Crystal record: W2F5 (Imma)

W2F5 was derived from Cr2Cl5 (C2/c; itself made from Cr2F5 by substitution) by replacing Cl by F, then replacing Cr by W.

How was it computed?
The geometry is from PBE (420 eV cutoff) under symmetry constraints.

Computing times, on virtual CPUs of a shared Intel Xeon (Granite Rapids) server
Method | k-points | One run
PBE | 6×6×5 | 2.5 min on 1 CPU
r2SCAN | 6×6×5 | 4.5 min on 1 CPU
HSE06 | 3×3×3 | 10 min on 1 CPU
One run is the wall time to compute the 14-atom cell from scratch, at fixed geometry with those k-points, plus any analysis of its bands, orbitals and charges, which differs between methods.

An atom moved by 1.0 Å as the cell relaxed, so its bonds may not be those that it was built with. The cell's proportions changed by 53% as it relaxed. A machine-learned potential finds that this structure, once disturbed, distorts and gains at least 30 meV per atom. The relaxed crystal lies within 0.1 Å of the higher symmetry P4/mmm. In a test of crystals so near a higher symmetry, about one in twenty had stopped over 1 meV per atom short of its minimum. The density of states is a broadened average over interpolated bands, and can be 20% or more from the value at the Fermi level itself. A review of the runs doubts the band gap, density of states and formation energy from PBE, r2SCAN and HSE06, as a missing or small moment may come from starting with too little spin, or none.

Where are the atoms?
data_W2F5
_symmetry_space_group_name_H-M 'Imma'
_symmetry_Int_Tables_number 74
_cell_length_a 7.894
_cell_length_b 8.059
_cell_length_c 8.06
_cell_angle_alpha 90
_cell_angle_beta 90
_cell_angle_gamma 90
loop_
_atom_site_label
_atom_site_fract_x
_atom_site_fract_y
_atom_site_fract_z
F1 0.2481 0.75 0.0018
F2 0 0.25 0.2532
F3 0.25 0.0018 0.75
W1 0.25 0.25 0.75
W2 0.25 0.25 0.25

What does the calculation predict?
Property | PBE
Formation energy (eV/atom) | −1.312
Volume per atom (Å³) | 18.31
Density of states within 0.4 eV of E_F (states/eV per atom) | 0.86

It has no band gap in PBE, and the states at the Fermi level are mainly W d. The machine-learned potential PET-OMat-S has no result, as it relaxes the crystal to another structure.